VNb2Pt2S10 (P-3m1)

This crystal was built from VSn2Pt2Se10 (P-3m1; itself made from PtSe2 by substitution) by replacing Se by S, then replacing Sn by Nb.

Structure relaxed by r2SCAN+D3(BJ) in the program VASP. Relaxed separately: rev-vdW-DF2 (VASP).

Computing times, on virtual CPUs of a shared Intel Xeon server
Method | k-points | One run
r2SCAN+D3(BJ) (VASP) | 10×10×1 | not given
r2SCAN+D3(BJ) (GPAW) | 10×10×1 | 23 min on 8 CPUs
rev-vdW-DF2 (VASP) | 10×10×1 | not given
SCAN+rVV10 (VASP) | 10×10×1 | not given
HSE06+D3(BJ) (VASP) | 6×6×1 | not given
One run is the wall time to compute the 15-atom cell from scratch, at fixed geometry with those k-points, plus any analysis of its bands, orbitals and charges, which differs between methods.

r2SCAN+D3(BJ) tends to overstate a metal's moments. The formation energy's elemental references include the S8 molecule. The density of states is a broadened average over interpolated bands, and can be 20% or more from the value at the Fermi level itself. The spins were started parallel, and another order may lie lower.

data_VNb2Pt2S10
_symmetry_space_group_name_H-M 'P-3m1'
_symmetry_Int_Tables_number 164
_cell_length_a 3.429
_cell_length_b 3.429
_cell_length_c 28.006
_cell_angle_alpha 90
_cell_angle_beta 90
_cell_angle_gamma 120
loop_
_atom_site_label
_atom_site_fract_x
_atom_site_fract_y
_atom_site_fract_z
V1 0 0 0.5
S1 0.3333 0.6667 0.1435
S2 0.6667 0.3333 0.2445
S3 0.6667 0.3333 0.0512
S4 0.6667 0.3333 0.4518
S5 0.3333 0.6667 0.3515
Nb1 0 0 0.2981
Pt1 0 0 0.0973

Formation energy (eV/atom): r2SCAN+D3(BJ) gives −0.895, rev-vdW-DF2 gives −0.837
Spin moment per atom (μB): r2SCAN+D3(BJ) gives 0.07, rev-vdW-DF2 gives 0.07
Volume per atom (Å³): r2SCAN+D3(BJ) gives 19.01, rev-vdW-DF2 gives 18.87
Density of states within 0.4 eV of E_F (states/eV per atom): r2SCAN+D3(BJ) gives 0.37, rev-vdW-DF2 gives 0.42

It has no band gap in r2SCAN+D3(BJ), and the states at the Fermi level are mainly Nb d and V d. PBEsol+DMFT in the program w2dynamics has no result, as it moved more charge than its fixed density allows.